Relaxed structures: Pb8Se7Te

Biaxial strain was applied to Pb8Se7Te in the (100) plane. Positive strain is tensile. Indices refer to the conventional cell of the ordered crystal (C2/m). On the cubic axes of the simpler crystal in which Se and Te aren't told apart, (100) is of the type {111}. The atoms and the rest of the lattice relaxed, so that the only stress is the imposed one.

Pb8Se7Te (C2/m), -2% biaxial strain in the (100) plane, relaxed in r2SCAN (VASP):
{"group": "C2/m", "cell": {"a": 15.491, "b": 8.622, "c": 7.473, "beta": 108.72}, "sites": [["Pb", "4i", 0.1242, 0.5, 0.7532], ["Pb", "4i", 0.128, 0, 0.7412], ["Pb", "8j", 0.1278, 0.2581, 0.2553], ["Se", "2b", 0, 0.5, 0], ["Se", "4e", 0.25, 0.25, 0], ["Se", "4h", 0, 0.2507, 0.5], ["Se", "4i", 0.2477, 0, 0.4864], ["Te", "2a", 0, 0, 0]]}

Pb8Se7Te (C2/m), -2% biaxial strain in the (100) plane, relaxed in PBEsol (GPAW):
{"group": "C2/m", "cell": {"a": 15.293, "b": 8.499, "c": 7.37, "beta": 108.67}, "sites": [["Pb", "4i", 0.1242, 0.5, 0.7531], ["Pb", "4i", 0.1281, 0, 0.7413], ["Pb", "8j", 0.1278, 0.2586, 0.2554], ["Se", "2b", 0, 0.5, 0], ["Se", "4e", 0.25, 0.25, 0], ["Se", "4h", 0, 0.2504, 0.5], ["Se", "4i", 0.2474, 0, 0.4851], ["Te", "2a", 0, 0, 0]]}

Pb8Se7Te (C2/m), -1% biaxial strain in the (100) plane, relaxed in r2SCAN (VASP):
{"group": "C2/m", "cell": {"a": 15.367, "b": 8.71, "c": 7.55, "beta": 109.08}, "sites": [["Pb", "4i", 0.1246, 0.5, 0.7535], ["Pb", "4i", 0.1278, 0, 0.7411], ["Pb", "8j", 0.1277, 0.258, 0.2553], ["Se", "2b", 0, 0.5, 0], ["Se", "4e", 0.25, 0.25, 0], ["Se", "4h", 0, 0.2507, 0.5], ["Se", "4i", 0.2478, 0, 0.4868], ["Te", "2a", 0, 0, 0]]}

Pb8Se7Te (C2/m), -1% biaxial strain in the (100) plane, relaxed in PBEsol (GPAW):
{"group": "C2/m", "cell": {"a": 15.163, "b": 8.586, "c": 7.445, "beta": 109.04}, "sites": [["Pb", "4i", 0.1245, 0.5, 0.7533], ["Pb", "4i", 0.128, 0, 0.7413], ["Pb", "8j", 0.1277, 0.2585, 0.2554], ["Se", "2b", 0, 0.5, 0], ["Se", "4e", 0.25, 0.25, 0], ["Se", "4h", 0, 0.2504, 0.5], ["Se", "4i", 0.2476, 0, 0.4857], ["Te", "2a", 0, 0, 0]]}

Pb8Se7Te (C2/m), +1% biaxial strain in the (100) plane, relaxed in r2SCAN (VASP):
{"group": "C2/m", "cell": {"a": 15.119, "b": 8.885, "c": 7.702, "beta": 109.81}, "sites": [["Pb", "4i", 0.1254, 0.5, 0.754], ["Pb", "4i", 0.1274, 0, 0.7409], ["Pb", "8j", 0.1276, 0.2579, 0.2553], ["Se", "2b", 0, 0.5, 0], ["Se", "4e", 0.25, 0.25, 0], ["Se", "4h", 0, 0.2504, 0.5], ["Se", "4i", 0.2482, 0, 0.4877], ["Te", "2a", 0, 0, 0]]}

Pb8Se7Te (C2/m), +1% biaxial strain in the (100) plane, relaxed in PBEsol (GPAW):
{"group": "C2/m", "cell": {"a": 14.894, "b": 8.759, "c": 7.595, "beta": 109.82}, "sites": [["Pb", "4i", 0.1251, 0.5, 0.7536], ["Pb", "4i", 0.1277, 0, 0.7412], ["Pb", "8j", 0.1277, 0.2584, 0.2554], ["Se", "2b", 0, 0.5, 0], ["Se", "4e", 0.25, 0.25, 0], ["Se", "4h", 0, 0.2502, 0.5], ["Se", "4i", 0.2478, 0, 0.4864], ["Te", "2a", 0, 0, 0]]}

Pb8Se7Te (C2/m), +2% biaxial strain in the (100) plane, relaxed in r2SCAN (VASP):
{"group": "C2/m", "cell": {"a": 14.996, "b": 8.973, "c": 7.778, "beta": 110.18}, "sites": [["Pb", "4i", 0.1259, 0.5, 0.7543], ["Pb", "4i", 0.1272, 0, 0.7407], ["Pb", "8j", 0.1276, 0.2579, 0.2553], ["Se", "2b", 0, 0.5, 0], ["Se", "4e", 0.25, 0.25, 0], ["Se", "4h", 0, 0.2501, 0.5], ["Se", "4i", 0.2483, 0, 0.488], ["Te", "2a", 0, 0, 0]]}

Pb8Se7Te (C2/m), +2% biaxial strain in the (100) plane, relaxed in PBEsol (GPAW):
{"group": "C2/m", "cell": {"a": 14.752, "b": 8.846, "c": 7.67, "beta": 110.23}, "sites": [["Pb", "4i", 0.1255, 0.5, 0.7538], ["Pb", "4i", 0.1276, 0, 0.7412], ["Pb", "8j", 0.1277, 0.2583, 0.2554], ["Se", "2b", 0, 0.5, 0], ["Se", "4e", 0.25, 0.25, 0], ["Se", "4h", 0, 0.2501, 0.5], ["Se", "4i", 0.248, 0, 0.4868], ["Te", "2a", 0, 0, 0]]}

Pb8Se7Te (C2/m), +2% biaxial strain in the (100) plane, other dimensions held, relaxed in r2SCAN (VASP):
{"group": "C2/m", "cell": {"a": 15.277, "b": 8.973, "c": 7.778, "beta": 109.8}, "sites": [["Pb", "4i", 0.1256, 0.5, 0.7542], ["Pb", "4i", 0.1272, 0, 0.7407], ["Pb", "8j", 0.1276, 0.2577, 0.2552], ["Se", "2b", 0, 0.5, 0], ["Se", "4e", 0.25, 0.25, 0], ["Se", "4h", 0, 0.2503, 0.5], ["Se", "4i", 0.2484, 0, 0.4886], ["Te", "2a", 0, 0, 0]]}

Pb8Se7Te (C2/m), +2% biaxial strain in the (100) plane, other dimensions held, relaxed in PBEsol (GPAW):
{"group": "C2/m", "cell": {"a": 15.063, "b": 8.846, "c": 7.67, "beta": 109.79}, "sites": [["Pb", "4i", 0.1253, 0.5, 0.7538], ["Pb", "4i", 0.1275, 0, 0.741], ["Pb", "8j", 0.1276, 0.258, 0.2553], ["Se", "2b", 0, 0.5, 0], ["Se", "4e", 0.25, 0.25, 0], ["Se", "4h", 0, 0.2503, 0.5], ["Se", "4i", 0.248, 0, 0.4874], ["Te", "2a", 0, 0, 0]]}
